Relaxed structures: MgZn3O4

One point defect at a time was put into MgZn3O4: Zn-on-Mg antisite; Zn vacancy (site 1 of 3); Zn interstitial. The perfect cell has 32 atoms. Its lattice was held, and the atoms relaxed.

MgZn3O4 (P3m1), relaxed in r2SCAN+D4:
{"group": "P3m1", "cell": {"a": 3.239, "c": 10.312}, "sites": [["Mg", "1c", "2/3", "1/3", 0.9973], ["O", "1a", 0, 0, 0.441], ["O", "1a", 0, 0, 0.9422], ["O", "1c", "2/3", "1/3", 0.1886], ["O", "1c", "2/3", "1/3", 0.6917], ["Zn", "1a", 0, 0, 0.2493], ["Zn", "1a", 0, 0, 0.7508], ["Zn", "1c", "2/3", "1/3", 0.4998]]}

A neutral Zn-on-Mg antisite in MgZn3O4 (P3m1), 32-atom cell, relaxed in r2SCAN:
{"group": "P3m1", "cell": {"a": 6.495, "c": 10.347}, "sites": [["Mg", "3d", 0.5008, 0.0016, 0.9978], ["O", "1a", 0, 0, 0.1906], ["O", "1a", 0, 0, 0.6902], ["O", "1c", "2/3", "1/3", 0.4413], ["O", "1c", "2/3", "1/3", 0.9417], ["O", "3d", 0.0001, 0.5001, 0.6917], ["O", "3d", 0.1669, 0.3338, 0.4408], ["O", "3d", 0.1675, 0.335, 0.9416], ["O", "3d", 0.5001, 0.0003, 0.1888], ["Zn", "1a", 0, 0, 0.4988], ["Zn", "1a", 0, 0, 0.998], ["Zn", "1c", "2/3", "1/3", 0.25], ["Zn", "1c", "2/3", "1/3", 0.7506], ["Zn", "3d", 0.0001, 0.5001, 0.5001], ["Zn", "3d", 0.166, 0.332, 0.7503], ["Zn", "3d", 0.1672, 0.3344, 0.2493]]}

A neutral Zn-on-Mg antisite in MgZn3O4 (P3m1), 32-atom cell, relaxed in PBE:
{"group": "P3m1", "cell": {"a": 6.576, "c": 10.504}, "sites": [["Mg", "3d", 0.5009, 0.0017, 0.9978], ["O", "1a", 0, 0, 0.1902], ["O", "1a", 0, 0, 0.6902], ["O", "1c", "2/3", "1/3", 0.4408], ["O", "1c", "2/3", "1/3", 0.9421], ["O", "3d", 0, 0.5, 0.6917], ["O", "3d", 0.1669, 0.3338, 0.4405], ["O", "3d", 0.1678, 0.3356, 0.9417], ["O", "3d", 0.5001, 0.0002, 0.1881], ["Zn", "1a", 0, 0, 0.499], ["Zn", "1a", 0, 0, 0.9979], ["Zn", "1c", "2/3", "1/3", 0.2498], ["Zn", "1c", "2/3", "1/3", 0.7515], ["Zn", "3d", 0, 0.5, 0.5003], ["Zn", "3d", 0.166, 0.3321, 0.7509], ["Zn", "3d", 0.1673, 0.3346, 0.2493]]}

A neutral Zn vacancy (site 1 of 3) in MgZn3O4 (P3m1), 32-atom cell, spin-polarized, relaxed in r2SCAN:
{"group": "P3m1", "cell": {"a": 6.495, "c": 10.347}, "sites": [["Mg", "1b", "1/3", "2/3", 0.9968], ["Mg", "3d", 0.3334, 0.1667, 0.9957], ["O", "1a", 0, 0, 0.4584], ["O", "1a", 0, 0, 0.9406], ["O", "1b", "1/3", "2/3", 0.1902], ["O", "1b", "1/3", "2/3", 0.6913], ["O", "3d", 0.0003, 0.5002, 0.4423], ["O", "3d", 0.0016, 0.5008, 0.9407], ["O", "3d", 0.3353, 0.1676, 0.6918], ["O", "3d", 0.3644, 0.1822, 0.1863], ["Zn", "1a", 0, 0, 0.7479], ["Zn", "1b", "1/3", "2/3", 0.5006], ["Zn", "3d", 0.0021, 0.501, 0.2512], ["Zn", "3d", 0.3298, 0.1649, 0.4975], ["Zn", "3d", 0.5, 0.0001, 0.7502]]}

A neutral Zn vacancy (site 1 of 3) in MgZn3O4 (P3m1), 32-atom cell, spin-polarized, relaxed in PBE:
{"group": "P3m1", "cell": {"a": 6.576, "c": 10.504}, "sites": [["Mg", "1b", "1/3", "2/3", 0.9972], ["Mg", "3d", 0.3334, 0.1667, 0.9963], ["O", "1a", 0, 0, 0.4613], ["O", "1a", 0, 0, 0.941], ["O", "1b", "1/3", "2/3", 0.1898], ["O", "1b", "1/3", "2/3", 0.6906], ["O", "3d", 0, 0.5, 0.4414], ["O", "3d", 0.0018, 0.5009, 0.9409], ["O", "3d", 0.3355, 0.1677, 0.6921], ["O", "3d", 0.3633, 0.1817, 0.1851], ["Zn", "1a", 0, 0, 0.7493], ["Zn", "1b", "1/3", "2/3", 0.4999], ["Zn", "3d", 0, 0.5, 0.2497], ["Zn", "3d", 0.0003, 0.5002, 0.7513], ["Zn", "3d", 0.3307, 0.1653, 0.498]]}

A neutral Zn interstitial in MgZn3O4 (P3m1), 32-atom cell, relaxed in r2SCAN:
33
Lattice="6.4949 0 0 -3.2475 5.6248 0 0 0 10.347" pbc="T T T"
Mg 1.629 4.756 0.053
O -1.618 4.704 1.845
O -0.02 1.85 1.931
O 3.278 1.85 1.931
O 1.629 4.767 1.946
Zn 1.629 0.954 2.441
Zn 0.026 3.753 2.38
Zn 3.232 3.753 2.38
Zn 4.877 0.96 2.623
O 0.102 3.753 4.33
O 3.156 3.753 4.33
O 1.629 0.976 4.451
O 4.877 0.931 4.578
Zn -1.618 4.7 4.651
Zn 0.03 1.912 5.049
Zn 3.228 1.912 5.049
Zn 1.629 4.674 5.093
Zn -1.618 3.265 6.447
O 1.629 4.697 7.109
O 0.027 1.897 7.166
O 3.231 1.897 7.166
Zn 1.629 0.917 7.795
Zn 4.877 0.906 7.761
O -1.618 4.608 7.941
Zn 0.207 3.748 7.994
Zn 3.052 3.748 7.994
O 4.877 0.949 9.707
O 1.629 0.993 9.789
O 0.089 3.724 9.908
O 3.17 3.724 9.908
Mg -1.618 4.687 10.142
Mg 0.002 1.847 10.341
Mg 3.256 1.847 10.341

A neutral Zn interstitial in MgZn3O4 (P3m1), 32-atom cell, relaxed in PBE:
33
Lattice="6.5763 0 0 -3.2882 5.6953 0 0 0 10.5038" pbc="T T T"
Mg 1.65 4.803 0.046
O -1.639 4.758 1.89
O -0.022 1.878 1.95
O 3.321 1.878 1.95
O 1.65 4.81 1.967
Zn 0.031 3.793 2.44
Zn 3.268 3.793 2.44
Zn 1.65 0.977 2.46
Zn 4.938 0.963 2.646
O 0.09 3.805 4.427
O 3.209 3.805 4.427
O 1.65 1.008 4.507
O 4.938 0.933 4.623
Zn -1.639 4.785 4.659
Zn 0.023 1.921 5.144
Zn 3.276 1.921 5.144
Zn 1.65 4.737 5.192
Zn -1.639 3.32 6.506
O 1.65 4.767 7.23
O 0.037 1.912 7.28
O 3.263 1.912 7.28
Zn 1.65 0.937 7.938
Zn 4.938 0.934 7.896
O -1.639 4.676 8.011
Zn 0.203 3.791 8.108
Zn 3.096 3.791 8.108
O 4.938 0.956 9.871
O 1.65 0.992 9.958
O 0.081 3.771 10.047
O 3.218 3.771 10.047
Mg -1.639 4.74 10.307
Mg 0.002 1.872 10.493
Mg 3.297 1.872 10.493

A neutral Zn interstitial in MgZn3O4 (P3m1), 32-atom cell, relaxed in r2SCAN+D4:
33
Lattice="6.478 0 0 -3.239 5.6101 0 0 0 10.3125" pbc="T T T"
Mg 1.625 4.747 0.053
O -1.614 4.692 1.839
O -0.022 1.844 1.924
O 3.272 1.844 1.924
O 1.625 4.758 1.942
Zn 1.625 0.953 2.429
Zn 0.027 3.743 2.369
Zn 3.223 3.743 2.369
Zn 4.864 0.959 2.621
O 0.102 3.743 4.314
O 3.148 3.743 4.314
O 1.625 0.976 4.434
O 4.864 0.929 4.57
Zn -1.614 4.691 4.63
Zn 0.032 1.909 5.034
Zn 3.218 1.909 5.034
Zn 1.625 4.661 5.076
Zn -1.614 3.261 6.423
O 0.03 1.891 7.141
O 3.22 1.891 7.141
O 1.625 4.684 7.084
Zn 4.864 0.905 7.728
Zn 1.625 0.91 7.767
O -1.614 4.592 7.92
Zn 0.208 3.735 7.97
Zn 3.042 3.735 7.97
O 4.864 0.947 9.671
O 1.625 0.99 9.757
O 0.089 3.714 9.88
O 3.161 3.714 9.88
Mg -1.614 4.674 10.109
Mg 0.001 1.841 10.305
Mg 3.249 1.841 10.305
